Relaxed structures: Zr4Co3NiSi4

Shear strain was applied to Zr4Co3NiSi4 between [010] and [001]. The strain is the decrease of the right angle between them, in hundredths of a radian. Indices refer to the conventional cell of the ordered crystal (Pm). Only the atoms relaxed in the strained cells.

Zr4Co3NiSi4 (Pm), +0.75% shear strain between [010] and [001], relaxed in r2SCAN (VASP):
12
Lattice="-0.0001 -0.0196 6.4642 3.8232 0.0143 0 0.0268 7.1289 0.0006" pbc="T T T"
Zr 0.973 5.747 0.057
Co 0.972 3.079 0.914
Si 2.886 4.311 1.398
Si 0.961 0.737 1.814
Co 2.897 6.659 2.336
Zr 2.872 2.211 3.159
Zr 0.977 4.933 3.262
Ni 0.954 0.466 4.166
Si 2.889 6.347 4.659
Si 0.964 2.842 5.043
Co 2.878 4.032 5.56
Zr 2.876 1.377 6.419

Zr4Co3NiSi4 (Pm), +0.75% shear strain between [010] and [001], relaxed in PBEsol (VASP):
12
Lattice="-0.0001 -0.0203 6.4194 3.801 0.0142 0 0.0266 7.1006 -0.0003" pbc="T T T"
Zr 0.968 5.737 0.064
Co 0.966 3.067 0.918
Si 2.869 4.308 1.388
Si 0.956 0.748 1.803
Co 2.881 6.632 2.308
Zr 2.856 2.213 3.13
Zr 0.971 4.901 3.247
Ni 0.948 0.463 4.148
Si 2.872 6.309 4.626
Si 0.959 2.816 5.009
Co 2.861 4.015 5.509
Zr 2.859 1.359 6.367

Zr4Co3NiSi4 (Pm), +1.5% shear strain between [010] and [001], relaxed in r2SCAN (VASP):
12
Lattice="-0.0002 -0.0196 6.4642 3.8232 0.0286 0 0.0536 7.1289 0.0006" pbc="T T T"
Zr 0.991 5.75 0.057
Co 0.987 3.083 0.914
Si 2.904 4.322 1.399
Si 0.967 0.741 1.814
Co 2.926 6.669 2.336
Zr 2.877 2.222 3.159
Zr 0.998 4.937 3.262
Ni 0.953 0.47 4.166
Si 2.91 6.358 4.659
Si 0.973 2.846 5.043
Co 2.889 4.042 5.56
Zr 2.884 1.388 6.419

Zr4Co3NiSi4 (Pm), +1.5% shear strain between [010] and [001], relaxed in PBEsol (VASP):
12
Lattice="-0.0001 -0.0203 6.4194 3.801 0.0285 0 0.0533 7.1006 -0.0003" pbc="T T T"
Zr 0.985 5.74 0.064
Co 0.982 3.071 0.918
Si 2.887 4.319 1.388
Si 0.961 0.752 1.803
Co 2.911 6.643 2.308
Zr 2.86 2.224 3.13
Zr 0.992 4.904 3.247
Ni 0.946 0.466 4.147
Si 2.893 6.319 4.626
Si 0.967 2.819 5.009
Co 2.871 4.025 5.509
Zr 2.867 1.37 6.366

Zr4Co3NiSi4 (Pm), +2.25% shear strain between [010] and [001], relaxed in r2SCAN (VASP):
12
Lattice="-0.0002 -0.0196 6.4642 3.8232 0.0429 0 0.0804 7.1289 0.0006" pbc="T T T"
Zr 1.009 5.754 0.057
Co 1.003 3.086 0.914
Si 2.922 4.333 1.399
Si 0.972 0.745 1.814
Co 2.956 6.68 2.337
Zr 2.882 2.232 3.159
Zr 1.019 4.941 3.262
Ni 0.951 0.473 4.166
Si 2.931 6.368 4.66
Si 0.982 2.849 5.043
Co 2.899 4.053 5.56
Zr 2.893 1.399 6.418

Zr4Co3NiSi4 (Pm), +2.25% shear strain between [010] and [001], relaxed in PBEsol (VASP):
12
Lattice="-0.0002 -0.0203 6.4194 3.801 0.0427 0 0.0799 7.1006 -0.0003" pbc="T T T"
Zr 1.003 5.744 0.065
Co 0.998 3.075 0.917
Si 2.905 4.33 1.388
Si 0.967 0.756 1.803
Co 2.94 6.654 2.307
Zr 2.865 2.235 3.129
Zr 1.013 4.908 3.248
Ni 0.944 0.47 4.148
Si 2.914 6.329 4.626
Si 0.976 2.822 5.009
Co 2.881 4.036 5.509
Zr 2.876 1.38 6.366
